Relaxed structures: GeCSi6

Biaxial strain was applied to GeCSi6 in the (0001) plane. Positive strain is tensile. Indices refer to the conventional cell of the ordered crystal (R3). The atoms and the rest of the lattice relaxed, so that the only stress is the imposed one.

GeCSi6 (R3), -1% biaxial strain in the (0001) plane, relaxed in r2SCAN (VASP):
{"group": "R3", "cell": {"a": 8.828, "c": 5.644}, "sites": [["C", "3a", 0, 0, 0.7028], ["Ge", "3a", 0, 0, 0.3311], ["Si", "9b", 0.039, 0.2733, 0.2402], ["Si", "9b", 0.1182, 0.6839, 0.4151]]}

GeCSi6 (R3), -1% biaxial strain in the (0001) plane, relaxed in PBE (GPAW):
{"group": "R3", "cell": {"a": 8.877, "c": 5.605}, "sites": [["C", "3a", 0, 0, 0.7077], ["Ge", "3a", 0, 0, 0.3311], ["Si", "9b", 0.0459, 0.2764, 0.2307], ["Si", "9b", 0.1182, 0.6811, 0.4231]]}

GeCSi6 (R3), -2% biaxial strain in the (0001) plane, relaxed in r2SCAN (VASP):
{"group": "R3", "cell": {"a": 8.739, "c": 5.692}, "sites": [["C", "3a", 0, 0, 0.7014], ["Ge", "3a", 0, 0, 0.3347], ["Si", "9b", 0.0358, 0.2724, 0.2411], ["Si", "9b", 0.1164, 0.6822, 0.4135]]}

GeCSi6 (R3), -2% biaxial strain in the (0001) plane, relaxed in PBE (GPAW):
{"group": "R3", "cell": {"a": 8.788, "c": 5.665}, "sites": [["C", "3a", 0, 0, 0.706], ["Ge", "3a", 0, 0, 0.335], ["Si", "9b", 0.0428, 0.2757, 0.2325], ["Si", "9b", 0.116, 0.6791, 0.4205]]}

GeCSi6 (R3), -3% biaxial strain in the (0001) plane, relaxed in r2SCAN (VASP):
{"group": "R3", "cell": {"a": 8.65, "c": 5.742}, "sites": [["C", "3a", 0, 0, 0.7], ["Ge", "3a", 0, 0, 0.3387], ["Si", "9b", 0.0319, 0.271, 0.2417], ["Si", "9b", 0.1147, 0.6806, 0.412]]}

GeCSi6 (R3), -3% biaxial strain in the (0001) plane, relaxed in PBE (GPAW):
{"group": "R3", "cell": {"a": 8.698, "c": 5.727}, "sites": [["C", "3a", 0, 0, 0.7043], ["Ge", "3a", 0, 0, 0.3392], ["Si", "9b", 0.0388, 0.2745, 0.2338], ["Si", "9b", 0.114, 0.6775, 0.4183]]}

GeCSi6 (R3), -3% biaxial strain in the (0001) plane, other dimensions held, relaxed in r2SCAN (VASP):
{"group": "R3", "cell": {"a": 8.65, "c": 5.597}, "sites": [["C", "3a", 0, 0, 0.7054], ["Ge", "3a", 0, 0, 0.3349], ["Si", "9b", 0.0383, 0.2727, 0.2341], ["Si", "9b", 0.1155, 0.6804, 0.4191]]}

GeCSi6 (R3), -3% biaxial strain in the (0001) plane, other dimensions held, relaxed in PBE (GPAW):
{"group": "R3", "cell": {"a": 8.698, "c": 5.555}, "sites": [["C", "3a", 0, 0, 0.7108], ["Ge", "3a", 0, 0, 0.3349], ["Si", "9b", 0.048, 0.2771, 0.2225], ["Si", "9b", 0.1154, 0.6772, 0.4289]]}
